Relaxed structures: CoNiGe

Films of CoNiGe with (10-10) faces were cut to different thicknesses. Each has the bulk's composition, and bare surfaces. Indices refer to the conventional cell of the ordered crystal (P-62m). The in-plane lattice was held at the bulk's, and all atoms relaxed.

CoNiGe (P-62m), relaxed in r2SCAN:
{"group": "P-62m", "cell": {"a": 6.579, "c": 2.749}, "sites": [["Co", "3f", 0, 0.7078, 0], ["Ge", "1b", 0, 0, 0.5], ["Ge", "2c", "1/3", "2/3", 0], ["Ni", "3g", 0, 0.3727, 0.5]]}

CoNiGe (P-62m), relaxed in PBEsol:
{"group": "P-62m", "cell": {"a": 6.579, "c": 2.726}, "sites": [["Co", "3f", 0, 0.7064, 0], ["Ge", "1b", 0, 0, 0.5], ["Ge", "2c", "1/3", "2/3", 0], ["Ni", "3g", 0, 0.3713, 0.5]]}

The (10-10) surface of CoNiGe (P-62m), 5.7 Å film, spin-polarized, relaxed in r2SCAN:
9
Lattice="6.5786 0 0 0 2.7488 0 0 0 17.2304" pbc="T T F"
Ge 6.557 0 6.604
Ni 4.529 1.374 6.585
Co 2.35 0 6.848
Co 5.243 0 8.615
Ni 0.837 1.374 8.615
Ge 3.232 1.374 8.615
Co 2.35 0 10.382
Ge 6.557 0 10.627
Ni 4.529 1.374 10.645

The (10-10) surface of CoNiGe (P-62m), 5.7 Å film, spin-polarized, relaxed in PBEsol:
9
Lattice="6.5789 0 0 0 2.7262 0 0 0 17.2304" pbc="T T F"
Ni 4.509 1.363 6.587
Ge 6.574 0 6.675
Co 2.375 0 6.894
Co 5.204 0 8.615
Ni 0.835 1.363 8.615
Ge 3.227 1.363 8.615
Co 2.375 0 10.337
Ge 6.574 0 10.556
Ni 4.509 1.363 10.643

The (10-10) surface of CoNiGe (P-62m), 11.4 Å film, spin-polarized, relaxed in r2SCAN:
18
Lattice="6.5786 0 0 0 2.7488 0 0 0 22.9274" pbc="T T F"
Ge 6.527 0 6.576
Ni 4.513 1.374 6.568
Co 2.334 0 6.756
Ni 0.822 1.374 8.545
Co 5.216 0 8.64
Ge 3.242 1.374 8.556
Co 2.367 0 10.219
Ge 0.034 0 10.529
Ni 4.547 1.374 10.755
Ni 1.258 1.374 12.173
Ge 3.324 0 12.398
Co 5.657 0 12.709
Co 1.927 0 14.287
Ni 4.111 1.374 14.382
Ge 6.531 1.374 14.371
Co 5.623 0 16.172
Ge 3.238 0 16.351
Ni 1.224 1.374 16.359

The (10-10) surface of CoNiGe (P-62m), 11.4 Å film, spin-polarized, relaxed in PBEsol (doubtful):
18
Lattice="6.5789 0 0 0 2.7262 0 0 0 22.9274" pbc="T T F"
Ge 6.573 0 6.646
Ni 4.522 1.363 6.589
Co 2.383 0 6.884
Co 5.215 0 8.622
Ni 0.846 1.363 8.569
Ge 3.261 1.363 8.618
Co 2.317 0 10.288
Ge 6.574 0 10.501
Ni 4.494 1.363 10.742
Ni 1.205 1.363 12.185
Ge 3.284 0 12.427
Co 5.606 0 12.639
Co 1.925 0 14.305
Ge 6.55 1.363 14.309
Ni 4.135 1.363 14.358
Co 5.672 0 16.044
Ge 3.283 0 16.281
Ni 1.233 1.363 16.339

The (10-10) surface of CoNiGe (P-62m), 17.1 Å film, spin-polarized, relaxed in r2SCAN:
27
Lattice="6.5786 0 0 0 2.7488 0 0 0 28.6245" pbc="T T F"
Ni 4.505 1.374 6.547
Ge 6.524 0 6.551
Co 2.332 0 6.749
Ni 0.82 1.374 8.521
Ge 3.24 1.374 8.548
Co 5.211 0 8.606
Co 2.344 0 10.212
Ge 0.018 0 10.496
Ni 4.524 1.374 10.721
Ni 1.255 1.374 12.164
Ge 3.306 0 12.391
Co 5.645 0 12.643
Co 1.928 0 14.312
Ge 0.01 1.374 14.312
Ni 4.135 1.374 14.312
Co 5.645 0 15.981
Ge 3.306 0 16.233
Ni 1.255 1.374 16.46
Ni 4.524 1.374 17.904
Ge 0.018 0 18.129
Co 2.344 0 18.413
Co 5.211 0 20.019
Ni 0.82 1.374 20.104
Ge 3.24 1.374 20.077
Co 2.332 0 21.876
Ge 6.524 0 22.074
Ni 4.505 1.374 22.078

The (10-10) surface of CoNiGe (P-62m), 17.1 Å film, spin-polarized, relaxed in PBEsol (doubtful):
27
Lattice="6.5789 0 0 0 2.7262 0 0 0 28.6245" pbc="T T F"
Ge 6.578 0 6.638
Ni 4.526 1.363 6.581
Co 2.388 0 6.877
Co 5.221 0 8.613
Ni 0.85 1.363 8.563
Ge 3.266 1.363 8.614
Co 2.315 0 10.28
Ge 6.575 0 10.499
Ni 4.498 1.363 10.728
Ni 1.215 1.363 12.191
Ge 3.286 0 12.414
Co 5.611 0 12.631
Co 1.916 0 14.312
Ni 4.126 1.363 14.312
Ge 6.562 1.363 14.312
Co 5.611 0 15.993
Ge 3.286 0 16.211
Ni 1.215 1.363 16.433
Ni 4.498 1.363 17.896
Ge 6.575 0 18.125
Co 2.315 0 18.344
Co 5.221 0 20.011
Ge 3.266 1.363 20.011
Ni 0.85 1.363 20.062
Co 2.388 0 21.747
Ge 6.578 0 21.986
Ni 4.526 1.363 22.044

The (10-10) surface of CoNiGe (P-62m), 22.8 Å film, spin-polarized, relaxed in r2SCAN:
36
Lattice="6.5786 0 0 0 2.7488 0 0 0 34.3216" pbc="T T F"
Ge 6.523 0 6.527
Ni 4.505 1.374 6.522
Co 2.33 0 6.722
Ni 0.818 1.374 8.496
Ge 3.24 1.374 8.52
Co 5.211 0 8.585
Co 2.347 0 10.182
Ge 0.02 0 10.474
Ni 4.527 1.374 10.698
Ni 1.253 1.374 12.133
Ge 3.306 0 12.361
Co 5.648 0 12.628
Co 1.919 0 14.27
Ge 0 1.374 14.299
Ni 4.129 1.374 14.285
Co 5.622 0 15.977
Ge 3.29 0 16.194
Ni 1.23 1.374 16.424
Ni 4.519 1.374 17.898
Ge 0.001 0 18.127
Co 2.333 0 18.344
Ni 0.84 1.374 20.037
Ge 3.289 1.374 20.023
Co 5.209 0 20.052
Co 2.359 0 21.694
Ge 0.017 0 21.961
Ni 4.542 1.374 22.188
Ni 1.237 1.374 23.623
Ge 3.309 0 23.848
Co 5.636 0 24.14
Co 1.921 0 25.737
Ni 4.108 1.374 25.826
Ge 6.529 1.374 25.802
Co 5.62 0 27.6
Ge 3.233 0 27.794
Ni 1.215 1.374 27.799

The (10-10) surface of CoNiGe (P-62m), 22.8 Å film, spin-polarized, relaxed in PBEsol (doubtful):
36
Lattice="6.5789 0 0 0 2.7262 0 0 0 34.3216" pbc="T T F"
Ge 0.001 0 6.632
Ni 4.528 1.363 6.577
Co 2.391 0 6.873
Co 5.223 0 8.608
Ni 0.851 1.363 8.556
Ge 3.267 1.363 8.612
Co 2.314 0 10.275
Ge 6.576 0 10.494
Ni 4.5 1.363 10.726
Ni 1.212 1.363 12.187
Ge 3.284 0 12.407
Co 5.611 0 12.629
Co 1.92 0 14.306
Ni 4.127 1.363 14.305
Ge 6.563 1.363 14.311
Co 5.61 0 15.989
Ge 3.292 0 16.211
Ni 1.226 1.363 16.415
Ni 4.516 1.363 17.907
Ge 0.003 0 18.111
Co 2.321 0 18.332
Co 5.21 0 20.015
Ni 0.838 1.363 20.017
Ge 3.274 1.363 20.01
Co 2.322 0 21.692
Ge 6.574 0 21.915
Ni 4.501 1.363 22.134
Ni 1.211 1.363 23.596
Ge 3.287 0 23.828
Co 5.604 0 24.046
Co 1.933 0 25.714
Ge 6.557 1.363 25.71
Ni 4.141 1.363 25.765
Co 5.681 0 27.448
Ge 3.291 0 27.689
Ni 1.239 1.363 27.744
